Sc2PbSnO6 (R-3)

Sc2PbSnO6 was modelled from La2PbSnO6 (R-3; itself made from LaAlO3 by substitution) by replacing La by Sc.

How was it computed?
The geometry is from PBEsol (VASP, 520 eV cutoff) under symmetry constraints. Single-point runs followed with the hybrid HSEsol (VASP). Values from the machine-learned potential MACE-MPA-0 follow a separate relaxation.

Computing times, on virtual CPUs of a shared server
Method | k-points | One run
PBEsol (VASP) | 5×5×5 | 4.6 min on 1 CPU
LAK (VASP) | 5×5×5 | 8.8 min on 1 CPU
HSEsol (VASP) | 3×3×3 | 16 min on 2 CPUs
MACE-MPA-0 | n/a | under 1 s on 1 CPU
One run is the wall time to compute the 10-atom cell from scratch, at fixed geometry with those k-points, plus any analysis of its bands, orbitals and charges, which differs between methods.

The HSEsol k-mesh misses a band edge, which was reached by a step of 0.13 eV along the PBEsol bands. Spin-orbit coupling is left out of the properties listed below, though the crystal holds Pb.

Where are the atoms?
The crystal is trigonal, R-3 (No. 148, hexagonal axes), with a = 5.675 Å, c = 15.156 Å. Its sites are O 18f (0.2984, 0.0448, 0.0894); Sn 3a (0, 0, 0); Sc 6c (0, 0, 0.1965); Pb 3b (0, 0, 1/2). Sc has 6 O at 2.04 to 2.27 Å; Sn has 6 O at 2.08 Å; Pb has 6 O at 2.54 Å.

What does the calculation predict?
Property | Method and value
Band gap (eV) | PBEsol gives 3.11, HSEsol gives 4.37
Formation energy (eV/atom) | PBEsol gives −2.462, MACE-MPA-0 gives −2.508
Volume per atom (Å³) | PBEsol gives 14.09, MACE-MPA-0 gives 14.65
Bulk modulus (GPa) | MACE-MPA-0 gives 128
Highest TO phonon at Γ (cm⁻¹) | MACE-MPA-0 gives 637

In PBEsol the gap is indirect; the valence edge is mainly O p; the conduction edge is mainly Sn s, O p and Sc d.

What is known of its stability?
At 0 K, local-orbital LDA in the program CP2K finds no imaginary vibration at the zone centre.